Relaxed structures: Y6WO12

Hydrostatic pressure was applied to Y6WO12. The atoms and the lattice relaxed at each pressure.

Y6WO12 (R-3), at 4 GPa, relaxed in r2SCAN (VASP):
{"group": "R-3", "cell": {"a": 9.691, "c": 9.253}, "sites": [["O", "18f", 0.0323, 0.2231, 0.3999], ["O", "18f", 0.0397, 0.1845, 0.8873], ["W", "3a", 0, 0, 0], ["Y", "18f", 0.0425, 0.2552, 0.644]]}

Y6WO12 (R-3), at 4 GPa, relaxed in PBEsol (VASP):
{"group": "R-3", "cell": {"a": 9.627, "c": 9.2}, "sites": [["O", "18f", 0.0329, 0.223, 0.4], ["O", "18f", 0.04, 0.1857, 0.8868], ["W", "3a", 0, 0, 0], ["Y", "18f", 0.0427, 0.2559, 0.6433]]}

Y6WO12 (R-3), at 8 GPa, relaxed in r2SCAN (VASP):
{"group": "R-3", "cell": {"a": 9.621, "c": 9.184}, "sites": [["O", "18f", 0.0328, 0.2228, 0.3996], ["O", "18f", 0.0415, 0.1858, 0.887], ["W", "3a", 0, 0, 0], ["Y", "18f", 0.0431, 0.2559, 0.6439]]}

Y6WO12 (R-3), at 8 GPa, relaxed in PBEsol (VASP):
{"group": "R-3", "cell": {"a": 9.558, "c": 9.131}, "sites": [["O", "18f", 0.0334, 0.2227, 0.3997], ["O", "18f", 0.0419, 0.187, 0.8865], ["W", "3a", 0, 0, 0], ["Y", "18f", 0.0433, 0.2567, 0.6433]]}

Y6WO12 (R-3), at 12 GPa, relaxed in r2SCAN (VASP):
{"group": "R-3", "cell": {"a": 9.558, "c": 9.12}, "sites": [["O", "18f", 0.0333, 0.2226, 0.3994], ["O", "18f", 0.0431, 0.187, 0.8867], ["W", "3a", 0, 0, 0], ["Y", "18f", 0.0436, 0.2566, 0.6439]]}

Y6WO12 (R-3), at 12 GPa, relaxed in PBEsol (VASP):
{"group": "R-3", "cell": {"a": 9.495, "c": 9.066}, "sites": [["O", "18f", 0.0339, 0.2224, 0.3994], ["O", "18f", 0.0434, 0.1881, 0.8862], ["W", "3a", 0, 0, 0], ["Y", "18f", 0.0439, 0.2574, 0.6433]]}
